Relaxed structures: MoSSe

Biaxial strain was applied to MoSSe in the (0001) plane. Positive strain is tensile. The atoms and the rest of the lattice relaxed, so that the only stress is the imposed one.

MoSSe (P3m1), -0.75% biaxial strain in the (0001) plane, relaxed in PBE+D3(BJ) (VASP):
{"group": "P3m1", "cell": {"a": 3.187, "c": 24.867}, "sites": [["Mo", "1a", 0, 0, 0.133], ["Mo", "1a", 0, 0, 0.6245], ["Mo", "1c", "2/3", "1/3", 0.3738], ["Mo", "1c", "2/3", "1/3", 0.8737], ["S", "1a", 0, 0, 0.3113], ["S", "1a", 0, 0, 0.4362], ["S", "1c", "2/3", "1/3", 0.1949], ["S", "1c", "2/3", "1/3", 0.6863], ["Se", "1a", 0, 0, 0.8049], ["Se", "1a", 0, 0, 0.9424], ["Se", "1c", "2/3", "1/3", 0.0638], ["Se", "1c", "2/3", "1/3", 0.5552]]}

MoSSe (P3m1), +0.75% biaxial strain in the (0001) plane, relaxed in PBE+D3(BJ) (VASP):
{"group": "P3m1", "cell": {"a": 3.235, "c": 24.728}, "sites": [["Mo", "1a", 0, 0, 0.1329], ["Mo", "1a", 0, 0, 0.6245], ["Mo", "1c", "2/3", "1/3", 0.3738], ["Mo", "1c", "2/3", "1/3", 0.8737], ["S", "1a", 0, 0, 0.3116], ["S", "1a", 0, 0, 0.4359], ["S", "1c", "2/3", "1/3", 0.1944], ["S", "1c", "2/3", "1/3", 0.6861], ["Se", "1a", 0, 0, 0.8053], ["Se", "1a", 0, 0, 0.9421], ["Se", "1c", "2/3", "1/3", 0.064], ["Se", "1c", "2/3", "1/3", 0.5556]]}

MoSSe (P3m1), +1.5% biaxial strain in the (0001) plane, relaxed in PBE+D3(BJ) (VASP):
{"group": "P3m1", "cell": {"a": 3.259, "c": 24.661}, "sites": [["Mo", "1a", 0, 0, 0.1328], ["Mo", "1a", 0, 0, 0.6245], ["Mo", "1c", "2/3", "1/3", 0.3738], ["Mo", "1c", "2/3", "1/3", 0.8738], ["S", "1a", 0, 0, 0.3118], ["S", "1a", 0, 0, 0.4358], ["S", "1c", "2/3", "1/3", 0.1942], ["S", "1c", "2/3", "1/3", 0.686], ["Se", "1a", 0, 0, 0.8055], ["Se", "1a", 0, 0, 0.9419], ["Se", "1c", "2/3", "1/3", 0.0641], ["Se", "1c", "2/3", "1/3", 0.5558]]}

MoSSe (P3m1), +1.5% biaxial strain in the (0001) plane, other dimensions held, relaxed in PBE+D3(BJ) (VASP):
{"group": "P3m1", "cell": {"a": 3.259, "c": 24.797}, "sites": [["Mo", "1a", 0, 0, 0.1327], ["Mo", "1a", 0, 0, 0.6246], ["Mo", "1c", "2/3", "1/3", 0.3739], ["Mo", "1c", "2/3", "1/3", 0.8737], ["S", "1a", 0, 0, 0.3121], ["S", "1a", 0, 0, 0.4356], ["S", "1c", "2/3", "1/3", 0.1938], ["S", "1c", "2/3", "1/3", 0.6857], ["Se", "1a", 0, 0, 0.8058], ["Se", "1a", 0, 0, 0.9416], ["Se", "1c", "2/3", "1/3", 0.0643], ["Se", "1c", "2/3", "1/3", 0.5562]]}
